Relaxed structures: TiSn2Se6

Sheets with different numbers of (0001) layers were taken from layered TiSn2Se6, stacked as in the bulk. Each sheet stands free in vacuum, and its atoms and in-plane lattice relaxed.

A sheet of TiSn2Se6 (R-3), 1 layer, relaxed in PBE+D3(BJ) (GPAW):
9
Lattice="6.4904 0 0 -3.2452 5.6208 0 0 0 16.0795" pbc="T T F"
Se 2.062 0 6.465
Se -1.031 1.786 6.465
Se 2.214 3.835 6.465
Ti 0 0 8.04
Sn 3.245 1.874 8.04
Sn 0 3.747 8.04
Se 4.428 0 9.615
Se 1.031 1.786 9.615
Se -2.214 3.835 9.615
